Crystal record: MoNi2Si3 (Pmc21)

The starting structure is a calculated one from the Alexandria database (agm002186807).

We optimised the atoms and lattice with plane-wave r2SCAN in VASP, keeping the symmetry. We then ran the hybrid HSE06 (VASP) on the result. For comparison we relaxed it with PBEsol (VASP) and the machine-learned potential PET-OMat-S.

Computing times, on virtual CPUs of a shared Intel Xeon server
Method | k-points | One run
r2SCAN (VASP) | 9×4×6 | 3 min on 6 CPUs
PBEsol (VASP) | 9×4×6 | 2.8 min on 2 CPUs
LAK (VASP) | 9×4×6 | 7.2 min on 4 CPUs
HSE06 (VASP) | 10×4×6 | 51 min on 16 CPUs
HSE12s (VASP) | 10×4×6 | 61 min on 16 CPUs
PET-OMat-S | n/a | under 1 s on 1 CPU
One run is the wall time to compute the 12-atom cell from scratch, at fixed geometry with those k-points, plus any analysis of its bands, orbitals and charges, which differs between methods. HSE06 (VASP) takes its exact exchange from every second k-point along each axis. HSE12s (VASP) takes its exact exchange from every second k-point along each axis.

The properties listed below are for a state with no moment on Ni. HSE06 tends to make a metal's bands too wide and its moments too large, so a GGA is often nearer to measurement. The density of states is a broadened average over interpolated bands, and can be 20% or more from the value at the Fermi level itself.

The crystal is orthorhombic (Pmc21). Its primitive cell in extended XYZ format, in Å:
12
Lattice="3.415 0 0 0 8.6593 0 0 0 5.1875" pbc="T T T"
Si 0 3.383 0.828
Si 0 5.276 3.422
Si 1.707 0.747 1.807
Si 1.707 7.912 4.401
Si 1.707 2.476 4.172
Si 1.707 6.183 1.578
Ni 0 1.968 2.602
Ni 0 6.691 0.008
Ni 1.707 4 2.473
Ni 1.707 4.66 5.067
Mo 0 0.906 5.185
Mo 0 7.753 2.591

At 0 K, PET-OMat-S finds no imaginary vibration in a supercell of 48 atoms.

Formation energy (eV/atom): r2SCAN gives −0.450, PBEsol gives −0.558, PET-OMat-S gives −0.446
Volume per atom (Å³): r2SCAN gives 12.78, PBEsol gives 12.65, PET-OMat-S gives 13.01
Bulk modulus (GPa): PET-OMat-S gives 178
Density of states within 0.4 eV of E_F (states/eV per atom): r2SCAN gives 0.25, HSE06 gives 0.16, PBEsol gives 0.26

It has no band gap in r2SCAN, and the states at the Fermi level are mainly Ni d and Mo d. It has none in HSE06 or HSE12s either. Local-orbital BLYP in the program SIESTA disagrees on the formation energy, giving −0.272 eV/atom.